Relaxed structures: Y2ScAlN4

One point defect at a time was put into Y2ScAlN4: N vacancy (next to 6 Y); Al vacancy; Sc vacancy. The perfect cell has 32 atoms. Its lattice was held, and the atoms relaxed.

Y2ScAlN4 (R3m), relaxed in r2SCAN (VASP):
{"group": "R3m", "cell": {"a": 3.267, "c": 31.763}, "sites": [["Al", "3a", 0, 0, 0.2523], ["N", "3a", 0, 0, 0.1266], ["N", "3a", 0, 0, 0.3686], ["N", "3a", 0, 0, 0.6209], ["N", "3a", 0, 0, 0.8843], ["Sc", "3a", 0, 0, 0.9943], ["Y", "3a", 0, 0, 0.5056], ["Y", "3a", 0, 0, 0.7473]]}

A neutral N vacancy (next to 6 Y) in Y2ScAlN4 (R3m), 32-atom cell, relaxed in r2SCAN (VASP):
{"group": "R3m", "cell": {"a": 6.535, "c": 31.763}, "sites": [["Al", "3a", 0, 0, 0.253], ["Al", "9b", 0.0059, 0.503, 0.2529], ["N", "3a", 0, 0, 0.3689], ["N", "3a", 0, 0, 0.6204], ["N", "3a", 0, 0, 0.8832], ["N", "9b", 0.1668, 0.3336, 0.4601], ["N", "9b", 0.1669, 0.3337, 0.9536], ["N", "9b", 0.167, 0.3339, 0.2176], ["N", "9b", 0.167, 0.3341, 0.7016], ["Sc", "3a", 0, 0, 0.9943], ["Sc", "9b", 0.1673, 0.3347, 0.3279], ["Y", "3a", 0, 0, 0.5042], ["Y", "3a", 0, 0, 0.7482], ["Y", "9b", 0.0048, 0.5024, 0.5073], ["Y", "9b", 0.1688, 0.3375, 0.0793]]}

A neutral N vacancy (next to 6 Y) in Y2ScAlN4 (R3m), 32-atom cell, relaxed in PBEsol (VASP):
{"group": "R3m", "cell": {"a": 6.499, "c": 31.523}, "sites": [["Al", "3a", 0, 0, 0.247], ["Al", "9b", 0.1693, 0.3386, 0.5805], ["N", "3a", 0, 0, 0.1309], ["N", "3a", 0, 0, 0.617], ["N", "3a", 0, 0, 0.8792], ["N", "9b", 0.0002, 0.5001, 0.8794], ["N", "9b", 0.0002, 0.5001, 0.3732], ["N", "9b", 0.0005, 0.5002, 0.6158], ["N", "9b", 0.0008, 0.5004, 0.1318], ["Sc", "3a", 0, 0, 0.5056], ["Sc", "9b", 0.0016, 0.5008, 0.5054], ["Y", "3a", 0, 0, 0.7519], ["Y", "3a", 0, 0, 0.9958], ["Y", "9b", 0.0041, 0.502, 0.754], ["Y", "9b", 0.1689, 0.3379, 0.3262]]}

A neutral Al vacancy in Y2ScAlN4 (R3m), 32-atom cell, spin-polarized, relaxed in r2SCAN (VASP):
{"group": "R3m", "cell": {"a": 6.535, "c": 31.763}, "sites": [["Al", "9b", 0.1667, 0.3334, 0.586], ["N", "3a", 0, 0, 0.1274], ["N", "3a", 0, 0, 0.3674], ["N", "3a", 0, 0, 0.6225], ["N", "3a", 0, 0, 0.883], ["N", "9b", 0.0251, 0.5126, 0.6215], ["N", "9b", 0.1671, 0.3342, 0.7022], ["N", "9b", 0.1672, 0.3345, 0.4601], ["N", "9b", 0.181, 0.3619, 0.2173], ["Sc", "3a", 0, 0, 0.996], ["Sc", "9b", 0.0066, 0.5033, 0.9916], ["Y", "3a", 0, 0, 0.5024], ["Y", "3a", 0, 0, 0.7469], ["Y", "9b", 0.0006, 0.5003, 0.7471], ["Y", "9b", 0.1684, 0.3368, 0.8414]]}

A neutral Al vacancy in Y2ScAlN4 (R3m), 32-atom cell, spin-polarized, relaxed in PBEsol (VASP) (doubtful):
{"group": "R3m", "cell": {"a": 6.499, "c": 31.523}, "sites": [["Al", "9b", 0.1673, 0.3347, 0.5808], ["N", "3a", 0, 0, 0.1326], ["N", "3a", 0, 0, 0.3727], ["N", "3a", 0, 0, 0.6166], ["N", "3a", 0, 0, 0.8777], ["N", "9b", 0.0004, 0.5002, 0.1311], ["N", "9b", 0.0019, 0.501, 0.3736], ["N", "9b", 0.0267, 0.5133, 0.6167], ["N", "9b", 0.1784, 0.3569, 0.2111], ["Sc", "3a", 0, 0, 0.5042], ["Sc", "9b", 0.1708, 0.3416, 0.8419], ["Y", "3a", 0, 0, 0.7532], ["Y", "3a", 0, 0, 0.9972], ["Y", "9b", 0.0046, 0.5023, 0.9915], ["Y", "9b", 0.167, 0.3339, 0.0862]]}

A neutral Sc vacancy in Y2ScAlN4 (R3m), 32-atom cell, spin-polarized, relaxed in r2SCAN (VASP):
{"group": "R3m", "cell": {"a": 6.535, "c": 31.763}, "sites": [["Al", "3a", 0, 0, 0.252], ["Al", "9b", 0.1767, 0.3534, 0.5885], ["N", "3a", 0, 0, 0.1254], ["N", "3a", 0, 0, 0.3673], ["N", "3a", 0, 0, 0.6214], ["N", "3a", 0, 0, 0.8848], ["N", "9b", 0.0029, 0.5015, 0.1272], ["N", "9b", 0.0051, 0.5025, 0.8841], ["N", "9b", 0.0238, 0.5119, 0.3699], ["N", "9b", 0.1713, 0.3426, 0.9505], ["Sc", "9b", 0.1703, 0.3406, 0.3281], ["Y", "3a", 0, 0, 0.5071], ["Y", "3a", 0, 0, 0.75], ["Y", "9b", 0.0025, 0.5013, 0.7454], ["Y", "9b", 0.1673, 0.3345, 0.8389]]}

A neutral Sc vacancy in Y2ScAlN4 (R3m), 32-atom cell, spin-polarized, relaxed in PBEsol (VASP) (doubtful):
{"group": "R3m", "cell": {"a": 6.499, "c": 31.523}, "sites": [["Al", "3a", 0, 0, 0.7476], ["Al", "9b", 0.023, 0.5115, 0.7444], ["N", "3a", 0, 0, 0.1153], ["N", "3a", 0, 0, 0.3786], ["N", "3a", 0, 0, 0.6326], ["N", "3a", 0, 0, 0.8745], ["N", "9b", 0.0127, 0.5064, 0.3821], ["N", "9b", 0.1683, 0.3365, 0.2063], ["N", "9b", 0.1687, 0.3374, 0.4501], ["N", "9b", 0.1782, 0.3563, 0.9629], ["Sc", "9b", 0.0035, 0.5017, 0.0058], ["Y", "3a", 0, 0, 0.2506], ["Y", "3a", 0, 0, 0.4923], ["Y", "9b", 0.0014, 0.5007, 0.4943], ["Y", "9b", 0.1682, 0.3365, 0.5882]]}
